Relaxed structures: Cd5S4Se

One point defect at a time was put into Cd5S4Se: S interstitial; Cu interstitial. The perfect cell has 30 atoms. Its lattice was held, and the atoms relaxed.

Cd5S4Se (R3m), relaxed in r2SCAN+D4:
{"group": "R3m", "cell": {"a": 4.175, "c": 51.18}, "sites": [["Cd", "3a", 0, 0, 0.0022], ["Cd", "3a", 0, 0, 0.1989], ["Cd", "3a", 0, 0, 0.4011], ["Cd", "3a", 0, 0, 0.5977], ["Cd", "3a", 0, 0, 0.8], ["S", "3a", 0, 0, 0.1493], ["S", "3a", 0, 0, 0.3515], ["S", "3a", 0, 0, 0.5482], ["S", "3a", 0, 0, 0.7504], ["Se", "3a", 0, 0, 0.9506]]}

A neutral S interstitial in Cd5S4Se (R3m), 30-atom cell, relaxed in r2SCAN:
31
Lattice="-6.2861 -3.6293 0 6.2861 -3.6293 0 2.0954 1.2098 17.1247" pbc="T T T"
Cd 2.114 -4.004 0.076
Cd -0.022 -0.378 0.075
Cd -2.091 -4.115 0.531
S 0.087 -5.234 0.994
S 2.013 -1.599 0.989
S -2.099 -1.43 1.105
Cd 0.047 -5.06 3.524
Cd 2.056 -1.417 3.515
Cd -2.103 -1.345 3.614
S -4.17 -2.634 4.324
S -0.019 -2.631 4.285
S 4.189 -2.552 4.313
Cd 0.004 -2.505 6.8
Cd 4.184 -2.488 6.843
Cd -4.185 -2.517 6.853
S -2.075 -3.703 7.606
S 2.085 -3.714 7.581
S -0.008 -0.09 7.579
Cd -2.025 -3.594 10.128
Cd 2.029 -3.598 10.106
Cd -0.003 -0.003 10.105
S 4.139 -4.785 10.831
S 2.143 -1.161 10.82
S 0.004 -4.877 10.955
Cd 2.199 -1.051 13.341
Cd 4.084 -4.675 13.352
Cd 0.001 -4.959 13.525
S -0.001 -2.423 13.507
Se 2.165 -5.978 14.54
Se 4.118 -2.341 14.542
Se -0.003 -1.453 15.563

A neutral S interstitial in Cd5S4Se (R3m), 30-atom cell, relaxed in PBEsol (doubtful: it relaxed to a cell whose proportions differ from the given one's by over 8%):
31
Lattice="-6.2294 -3.5965 0 6.2294 -3.5965 0 2.0765 1.1988 16.9727" pbc="T T T"
Cd 2.09 -3.967 0.075
Cd -0.014 -0.373 0.075
Cd -2.071 -4.093 0.507
S 0.087 -5.189 0.987
S 1.995 -1.588 0.98
S -2.078 -1.415 1.084
Cd 0.042 -5.008 3.493
Cd 2.042 -1.399 3.484
Cd -2.085 -1.335 3.576
S -0.018 -2.601 4.245
S -4.133 -2.605 4.283
S 4.152 -2.53 4.272
Cd 0.003 -2.479 6.74
Cd -4.148 -2.494 6.79
Cd 4.146 -2.468 6.782
S -2.056 -3.671 7.535
S 2.065 -3.68 7.511
S -0.007 -0.086 7.515
Cd -2.005 -3.565 10.036
Cd 2.01 -3.568 10.015
Cd 6.227 -3.591 10.021
S 4.105 -4.745 10.727
S 2.122 -1.153 10.717
S 0.005 -4.826 10.871
Cd 4.041 -4.653 13.225
Cd 2.181 -1.062 13.215
Cd 0.001 -4.904 13.42
S -0.002 -2.391 13.395
Se 2.143 -5.945 14.414
Se 4.083 -2.341 14.414
Se -0.006 -1.388 15.454

A neutral S interstitial in Cd5S4Se (R3m), 30-atom cell, relaxed in r2SCAN+D4:
31
Lattice="-6.2621 -3.6155 0 6.2621 -3.6155 0 2.0874 1.2051 17.0601" pbc="T T T"
Cd 2.107 -4.009 0.073
Cd -0.024 -0.397 0.072
Cd -2.082 -4.105 0.528
S 0.085 -5.231 0.986
S 2.007 -1.609 0.979
S -2.091 -1.443 1.111
Cd 0.048 -5.043 3.506
Cd 2.048 -1.412 3.495
Cd -2.097 -1.34 3.613
S -4.156 -2.628 4.31
S -0.018 -2.624 4.265
S 4.172 -2.54 4.297
Cd -4.169 -2.509 6.831
Cd 0.006 -2.495 6.771
Cd 4.166 -2.476 6.82
S -0.01 -0.09 7.548
S -2.064 -3.687 7.579
S 2.077 -3.7 7.552
Cd -2.009 -3.576 10.093
Cd 2.014 -3.579 10.069
Cd -0.003 -0.001 10.066
S 4.121 -4.762 10.785
S 2.138 -1.151 10.774
S 0.005 -4.86 10.921
Cd 4.069 -4.639 13.296
Cd 2.189 -1.028 13.286
S -0.001 -2.405 13.442
Cd 0.002 -4.934 13.486
Se 2.164 -5.941 14.492
Se 4.097 -2.318 14.493
Se -0.004 -1.444 15.501
